Lu5Fe2B2C5 (Cmmm)

The starting structure is that of Lu5Re2C7 (Cmmm), with Re replaced by Fe, and the C on one of its sites replaced by B.

VASP relaxed the atoms and the lattice in PBE, with PBE PAW potentials (B, C, Fe_pv, Lu_3), a 520 eV cutoff, Gaussian smearing of 0.1 eV and 4×4×4 k-points along the computed cell's own vectors. The spins are collinear and spin–orbit coupling is left out, so no moment has an orbital part. An atom's moment is the part within a sphere round it, so the atoms' moments needn't add up to the cell's. In a test, such moments on V to Ni lay typically 0.2 to 0.4 μB from measured ordered moments. In a test, a search of spin orders like the one below ended with antiparallel spins for three in four known antiferromagnets, and with parallel ones for seven in eight ferromagnets.

Computing times, on virtual CPUs of a shared server
Method | k-points | Work | Runs | Total CPU time
PBE (VASP) | 4×4×4 | 1 cell of 28 atoms, relaxed | 10 | 12 h
A total includes any relaxation, mostly from another method's geometry, and further runs for band edges, spin states, other properties or references, whose cells and meshes can differ.

The PBE formation energy is against the pure elements, each relaxed by the same method, and has no fitted corrections. In a test on known compounds, such values lay typically 0.05 eV per atom from measured enthalpies, and over 0.18 in one case of ten. It doesn't show whether the crystal is stable against other compounds.

The crystal is orthorhombic (Cmmm). Its 28-atom cell in JSON:
{"lattice_angstrom": [[0.0, 0.0, -6.7488], [-7.7939, 0.0, 0.0], [-3.897, 7.0944, 0.0]], "species": ["B", "B", "B", "B", "C", "C", "C", "C", "C", "C", "C", "C", "C", "C", "Fe", "Fe", "Fe", "Fe", "Lu", "Lu", "Lu", "Lu", "Lu", "Lu", "Lu", "Lu", "Lu", "Lu"], "fractional": [[0.0, 0.8163, 0.0], [0.0, 0.1837, 0.0], [0.5, 0.8163, 0.0], [0.5, 0.1837, 0.0], [0.0, 0.0, 0.0], [0.75, 0.3658, 0.2684], [0.75, 0.6342, 0.7316], [0.0, 0.0, 0.5], [0.0, 0.5, 0.5], [0.5, 0.0, 0.0], [0.25, 0.3658, 0.2684], [0.25, 0.6342, 0.7316], [0.5, 0.0, 0.5], [0.5, 0.5, 0.5], [0.0, 0.2889, 0.4221], [0.0, 0.7111, 0.5779], [0.5, 0.2889, 0.4221], [0.5, 0.7111, 0.5779], [0.75, 0.9272, 0.7287], [0.75, 0.0728, 0.2713], [0.75, 0.656, 0.2713], [0.75, 0.344, 0.7287], [0.0, 0.5, 0.0], [0.25, 0.9272, 0.7287], [0.25, 0.0728, 0.2713], [0.25, 0.656, 0.2713], [0.25, 0.344, 0.7287], [0.5, 0.5, 0.0]]}

Spin moments in μB, in the same order of atoms:
PBE: 0.00 0.00 0.00 0.00 0.00 0.00 0.00 0.00 0.00 0.00 0.00 0.00 0.00 0.00 0.99 −0.99 −0.99 0.99 0.00 0.00 0.00 0.00 0.00 0.00 0.00 0.00 0.00 0.00

Property | Method and value
Net spin moment of the 28-atom cell | PBE gives 0.00 μB
Formation energy | PBE gives −0.216 eV/atom
Volume | PBE gives 13.33 Å³ per atom

In PBE the state given has antiparallel spins that cancel, and no gap or one of under 0.1 eV. Its spins started with sizes of 3 μB on Fe. The cell was doubled to hold this order. The crystal was first relaxed from a start with parallel spins, and two other patterns of signs were then tried at that geometry. The lower lay 2 meV per atom of Fe below the first state, so it was relaxed in its turn and is the one given. The first had no atom with a moment of 0.1 μB or more, with a net moment of 0.01 μB for this cell. So small a difference leaves the true order open. The relaxation kept the symmetry of the atoms and their starting spins. Any distortions of under 0.02 Å were then averaged out.